Relaxed structures: Pb2ZrSnO6

In Pb2ZrSnO6, every Zr atom was replaced by Ti or Hf. Each began in the structure of Pb2ZrSnO6, and the atoms and the lattice relaxed within its symmetry.

Pb2TiSnO6 (Pmm2), unstable to distortion according to a learned potential, relaxed in r2SCAN (VASP):
{"group": "Pmm2", "cell": {"a": 4.02, "b": 5.671, "c": 5.753}, "sites": [["O", "1a", 0, 0, 0.5378], ["O", "1b", 0, 0.5, 0.0577], ["O", "2h", 0.5, 0.2364, 0.7807], ["O", "2h", 0.5, 0.2536, 0.295], ["Pb", "1a", 0, 0, 0.9559], ["Pb", "1b", 0, 0.5, 0.4883], ["Sn", "1d", 0.5, 0.5, 0.0184], ["Ti", "1c", 0.5, 0, 0.5044]]}

Pb2TiSnO6 (Pmm2), unstable to distortion according to a learned potential, relaxed in PBE (VASP):
{"group": "Pmm2", "cell": {"a": 4.052, "b": 5.727, "c": 5.839}, "sites": [["O", "1a", 0, 0, 0.537], ["O", "1b", 0, 0.5, 0.0641], ["O", "2h", 0.5, 0.2364, 0.7817], ["O", "2h", 0.5, 0.2527, 0.297], ["Pb", "1a", 0, 0, 0.9499], ["Pb", "1b", 0, 0.5, 0.4875], ["Sn", "1d", 0.5, 0.5, 0.0176], ["Ti", "1c", 0.5, 0, 0.5005]]}

Pb2HfSnO6 (Pmm2), unstable to distortion according to a learned potential, relaxed in r2SCAN (VASP):
{"group": "Pmm2", "cell": {"a": 4.116, "b": 5.791, "c": 5.869}, "sites": [["Hf", "1c", 0.5, 0, 0.5132], ["O", "1a", 0, 0, 0.5477], ["O", "1b", 0, 0.5, 0.0553], ["O", "2h", 0.5, 0.237, 0.7902], ["O", "2h", 0.5, 0.2632, 0.2881], ["Pb", "1a", 0, 0, 0.9607], ["Pb", "1b", 0, 0.5, 0.4636], ["Sn", "1d", 0.5, 0.5, 0.0168]]}

Pb2HfSnO6 (Pmm2), unstable to distortion according to a learned potential, relaxed in PBE (VASP):
{"group": "Pmm2", "cell": {"a": 4.159, "b": 5.84, "c": 5.939}, "sites": [["Hf", "1c", 0.5, 0, 0.5135], ["O", "1a", 0, 0, 0.5468], ["O", "1b", 0, 0.5, 0.0569], ["O", "2h", 0.5, 0.2365, 0.7905], ["O", "2h", 0.5, 0.2626, 0.2894], ["Pb", "1a", 0, 0, 0.9585], ["Pb", "1b", 0, 0.5, 0.4616], ["Sn", "1d", 0.5, 0.5, 0.0169]]}

Pb2TiSnO6 (Pmm2), held on the lattice of Pb2ZrSnO6, relaxed in r2SCAN (VASP):
{"group": "Pmm2", "cell": {"a": 4.137, "b": 5.822, "c": 5.913}, "sites": [["O", "1a", 0, 0, 0.5387], ["O", "1b", 0, 0.5, 0.0679], ["O", "2h", 0.5, 0.2363, 0.7884], ["O", "2h", 0.5, 0.2532, 0.3019], ["Pb", "1a", 0, 0, 0.937], ["Pb", "1b", 0, 0.5, 0.475], ["Sn", "1d", 0.5, 0.5, 0.0168], ["Ti", "1c", 0.5, 0, 0.4979]]}

Pb2TiSnO6 (Pmm2), held on the lattice of Pb2ZrSnO6, relaxed in PBE (VASP):
{"group": "Pmm2", "cell": {"a": 4.177, "b": 5.864, "c": 5.979}, "sites": [["O", "1a", 0, 0, 0.5372], ["O", "1b", 0, 0.5, 0.0721], ["O", "2h", 0.5, 0.2361, 0.7896], ["O", "2h", 0.5, 0.2519, 0.3037], ["Pb", "1a", 0, 0, 0.9329], ["Pb", "1b", 0, 0.5, 0.4749], ["Sn", "1d", 0.5, 0.5, 0.0156], ["Ti", "1c", 0.5, 0, 0.4946]]}
